Relaxed structures: Cs2Pb2STe2

One point defect at a time was put into Cs2Pb2STe2: Pb-on-S antisite; Cs vacancy; Pb vacancy. The perfect cell has 28 atoms. Its lattice was held, and the atoms relaxed.

Cs2Pb2STe2 (C2/m), relaxed in r2SCAN+rVV10 (doubtful: it relaxed to a cell whose proportions differ from the given one's by over 8%):
{"group": "C2/m", "cell": {"a": 14.827, "b": 5.668, "c": 8.093, "beta": 121.27}, "sites": [["Cs", "4i", 0.0445, 0.5, 0.2983], ["Pb", "4i", 0.2032, 0, 0.107], ["S", "2a", 0, 0, 0], ["Te", "4i", 0.1859, 0, 0.7122]]}

A neutral Pb-on-S antisite in Cs2Pb2STe2 (C2/m), 28-atom cell, spin-polarized, relaxed in r2SCAN:
{"group": "C2/m", "cell": {"a": 17.363, "b": 10.77, "c": 15.508, "beta": 120.66}, "sites": [["Cs", "4i", 0.1448, 0, 0.5413], ["Cs", "4i", 0.1605, 0.5, 0.5561], ["Cs", "8j", 0.1682, 0.2783, 0.0679], ["Pb", "2a", 0, 0, 0], ["Pb", "4i", 0.0335, 0.5, 0.1909], ["Pb", "4i", 0.0634, 0, 0.226], ["Pb", "8j", 0.0419, 0.2631, 0.6923], ["S", "2b", 0, 0.5, 0], ["S", "4h", 0, 0.2596, 0.5], ["Te", "4i", 0.1214, 0, 0.7905], ["Te", "4i", 0.1591, 0.5, 0.829], ["Te", "8j", 0.1449, 0.2697, 0.3216]]}

A neutral Pb-on-S antisite in Cs2Pb2STe2 (C2/m), 28-atom cell, spin-polarized, relaxed in PBEsol:
{"group": "C2/m", "cell": {"a": 17.342, "b": 10.471, "c": 15.342, "beta": 121.17}, "sites": [["Cs", "4i", 0.1451, 0, 0.5451], ["Cs", "4i", 0.1596, 0.5, 0.5563], ["Cs", "8j", 0.1673, 0.2779, 0.0685], ["Pb", "2a", 0, 0, 0], ["Pb", "4i", 0.0325, 0.5, 0.1917], ["Pb", "4i", 0.0621, 0, 0.2265], ["Pb", "8j", 0.0403, 0.2631, 0.6934], ["S", "2b", 0, 0.5, 0], ["S", "4h", 0, 0.2591, 0.5], ["Te", "4i", 0.1263, 0, 0.7971], ["Te", "4i", 0.1616, 0.5, 0.826], ["Te", "8j", 0.1487, 0.2708, 0.3226]]}

A neutral Pb-on-S antisite in Cs2Pb2STe2 (C2/m), 28-atom cell, spin-polarized, relaxed in r2SCAN+rVV10 (doubtful: it relaxed to a cell whose proportions differ from the given one's by over 8%):
{"group": "C2/m", "cell": {"a": 16.185, "b": 11.335, "c": 14.827, "beta": 121.27}, "sites": [["Cs", "4i", 0.1419, 0, 0.5357], ["Cs", "4i", 0.1517, 0.5, 0.5442], ["Cs", "8j", 0.1622, 0.2777, 0.0566], ["Pb", "2a", 0, 0, 0], ["Pb", "4i", 0.0394, 0.5, 0.1999], ["Pb", "4i", 0.0759, 0, 0.2334], ["Pb", "8j", 0.0519, 0.2585, 0.7018], ["S", "2b", 0, 0.5, 0], ["S", "4h", 0, 0.256, 0.5], ["Te", "4i", 0.1225, 0, 0.7896], ["Te", "4i", 0.1659, 0.5, 0.8253], ["Te", "8j", 0.1468, 0.2654, 0.3168]]}

A neutral Cs vacancy in Cs2Pb2STe2 (C2/m), 28-atom cell, relaxed in r2SCAN:
27
Lattice="-4.4889 5.3852 7.4309 4.4889 5.3852 -7.4309 -11.0185 -5.3852 -7.5588" pbc="T T T"
Te -7.284 0 -9.794
Pb -5.741 2.6 -8.328
S -10.812 5.385 -7.463
S -3.309 2.96 -7.235
Pb -8.537 0 -7.09
Pb -0.697 2.742 -6.789
Pb -8.241 5.385 -6.795
Te -7.345 -2.512 -5.706
Te -7.345 2.512 -5.706
Te 0.379 5.385 -5.373
Cs -11.574 -2.642 -5.272
Cs -3.776 0 -5.296
Cs -11.574 2.642 -5.272
Cs -4.246 5.385 -4.899
Cs -7.1 0 -2.306
Cs 0.587 2.671 -2.301
Cs 0.587 8.1 -2.301
Te -11.305 0 -2.083
Te -3.513 2.526 -2.031
Te -3.513 8.244 -2.031
Pb -10.23 2.785 -0.897
Pb -2.764 5.385 -0.736
Pb -2.471 0 -0.556
S -0.207 5.385 -0.096
S -7.798 2.426 0.196
Pb -5.186 2.643 0.642
Te -4.034 5.385 2.054

A neutral Cs vacancy in Cs2Pb2STe2 (C2/m), 28-atom cell, relaxed in PBEsol:
27
Lattice="-4.4951 5.2355 7.4147 4.4951 5.2355 -7.4147 -10.8465 -5.2355 -7.4292" pbc="T T T"
Te -7.203 0 -9.701
Pb -5.66 2.502 -8.22
S -10.646 5.235 -7.333
S -3.212 2.852 -7.188
Pb -8.388 0 -6.963
Pb -0.614 2.66 -6.772
Pb -8.069 5.235 -6.706
Te -7.152 -2.437 -5.554
Te -7.152 2.437 -5.554
Te 0.409 5.235 -5.282
Cs -3.683 0 -5.23
Cs -11.399 -2.573 -5.149
Cs -11.399 2.573 -5.149
Cs -4.075 5.235 -4.892
Cs 0.551 2.597 -2.277
Cs 0.551 7.874 -2.277
Cs -7.03 0 -2.232
Te -11.187 0 -2.026
Te -3.475 2.451 -2.048
Te -3.475 8.02 -2.048
Pb -10.155 2.733 -0.805
Pb -2.762 5.236 -0.704
Pb -2.46 0 -0.5
S -0.216 5.236 -0.073
S -7.707 2.384 0.226
Pb -5.109 2.576 0.643
Te -4.017 5.235 2.099

A neutral Cs vacancy in Cs2Pb2STe2 (C2/m), 28-atom cell, relaxed in r2SCAN+rVV10 (doubtful: it relaxed to a cell whose proportions differ from the given one's by over 8%):
27
Lattice="-4.2731 5.6676 6.8724 4.2731 5.6676 -6.8724 -10.5533 -5.6676 -7.0296" pbc="T T T"
Te -6.688 0 -9.106
Pb -5.553 2.802 -7.865
S -10.412 5.668 -6.908
S -3.175 3.091 -6.722
Pb -8.091 0 -6.476
Pb -7.893 5.668 -6.158
Pb -0.62 2.881 -6.133
Te -7.181 -2.712 -5.266
Te -7.181 2.712 -5.266
Cs -3.687 0 -5.094
Cs -11.2 -2.767 -5.007
Cs -11.2 2.767 -5.007
Te 0.268 5.668 -4.881
Cs -4.119 5.668 -4.576
Cs -6.727 0 -2.137
Te -10.837 0 -2.029
Cs 0.692 2.788 -2.023
Cs 0.692 8.547 -2.023
Te -3.289 2.704 -1.905
Te -3.289 8.631 -1.905
Pb -9.826 2.866 -0.992
Pb -2.678 5.668 -0.82
Pb -2.439 0 -0.627
S -0.144 5.668 -0.118
S -7.448 2.576 0.15
Pb -4.893 2.787 0.739
Te -3.924 5.668 1.944

A neutral Pb vacancy in Cs2Pb2STe2 (C2/m), 28-atom cell, relaxed in r2SCAN:
27
Lattice="-4.4889 5.3852 7.4309 4.4889 5.3852 -7.4309 -11.0185 -5.3852 -7.5588" pbc="T T T"
Te -6.751 0 -9.498
Pb -5.926 2.784 -8.184
S -3.337 2.66 -7.567
S -10.913 0 -7.475
Pb -8.292 0 -6.783
Pb -0.762 2.646 -6.8
Te 0.145 5.385 -5.573
Te -7.211 -2.69 -5.509
Te -7.211 2.69 -5.509
Cs -11.251 -2.875 -5.31
Cs -11.251 2.875 -5.31
Cs -3.998 5.385 -5.278
Cs -4.01 0 -5.247
Cs -7.181 5.385 -2.463
Cs -7.08 0 -2.355
Cs 0.655 2.622 -2.179
Cs 0.655 8.148 -2.179
Te -11.028 0 -2.145
Te -3.713 2.988 -2.012
Te -3.713 7.783 -2.012
Pb -2.783 0 -0.905
Pb -10.415 2.601 -0.753
Pb -2.586 5.385 -0.404
S -0.377 0 -0.152
S -7.826 2.726 -0.136
Pb -5.251 2.739 0.63
Te -4.474 5.385 2.182

A neutral Pb vacancy in Cs2Pb2STe2 (C2/m), 28-atom cell, relaxed in PBEsol:
27
Lattice="-4.4951 5.2355 7.4147 4.4951 5.2355 -7.4147 -10.8465 -5.2355 -7.4292" pbc="T T T"
Te -6.641 0 -9.418
Pb -5.832 2.717 -8.085
S -3.25 2.608 -7.485
S -10.758 0 -7.347
Pb -0.688 2.589 -6.755
Pb -8.132 0 -6.695
Te 0.235 5.235 -5.452
Te -7.065 -2.629 -5.391
Te -7.065 2.629 -5.391
Cs -11.037 -2.796 -5.199
Cs -3.916 0 -5.193
Cs -11.037 2.796 -5.199
Cs -3.894 5.235 -5.192
Cs -7.109 5.235 -2.365
Cs -7.053 0 -2.314
Cs 0.666 2.549 -2.168
Cs 0.666 7.922 -2.168
Te -10.974 0 -2.138
Te -3.71 2.872 -2.007
Te -3.71 7.599 -2.007
Pb -2.753 0 -0.813
Pb -10.327 2.518 -0.67
Pb -2.576 5.235 -0.399
S -0.315 0 -0.147
S -7.745 2.627 -0.07
Pb -5.183 2.647 0.659
Te -4.414 5.236 2.195

A neutral Pb vacancy in Cs2Pb2STe2 (C2/m), 28-atom cell, relaxed in r2SCAN+rVV10 (doubtful: it relaxed to a cell whose proportions differ from the given one's by over 8%):
27
Lattice="-4.2731 5.6676 6.8724 4.2731 5.6676 -6.8724 -10.5533 -5.6676 -7.0296" pbc="T T T"
Te -6.482 0 -8.751
Pb -5.734 2.939 -7.688
S -3.164 2.795 -7.024
S -10.527 0 -6.942
Pb -0.651 2.813 -6.192
Pb -7.998 0 -6.077
Te -7.041 -2.85 -5.055
Te -7.041 2.85 -5.055
Te 0.1 5.668 -5.113
Cs -11.004 -3.011 -4.958
Cs -3.892 0 -4.978
Cs -11.004 3.011 -4.958
Cs -3.934 5.668 -5.01
Cs -6.846 5.668 -2.271
Cs -6.649 0 -2.102
Te -10.513 0 -2.044
Te -3.396 3.017 -1.959
Te -3.396 8.318 -1.959
Cs 0.724 2.75 -1.941
Cs 0.724 8.585 -1.941
Pb -2.628 0 -0.969
Pb -10.007 2.728 -0.815
Pb -2.525 5.668 -0.602
S -7.437 2.873 -0.152
S -0.273 0 -0.132
Pb -4.924 2.854 0.681
Te -4.209 5.668 2.005
